Relaxed structures: TiAl

In TiAl, every Ti atom was replaced by Ni or Ta. Each began in the structure of TiAl, and the atoms and the lattice relaxed within its symmetry.

TaAl (P4/mmm), relaxed in PBEsol (VASP):
{"group": "P4/mmm", "cell": {"a": 2.802, "c": 4.175}, "sites": [["Al", "1a", 0, 0, 0], ["Ta", "1d", 0.5, 0.5, 0.5]]}

NiAl (P4/mmm), held on the lattice of TiAl, spin-polarized, relaxed in PBEsol (VASP):
{"group": "P4/mmm", "cell": {"a": 2.797, "c": 4.031}, "sites": [["Al", "1a", 0, 0, 0], ["Ni", "1d", 0.5, 0.5, 0.5]]}
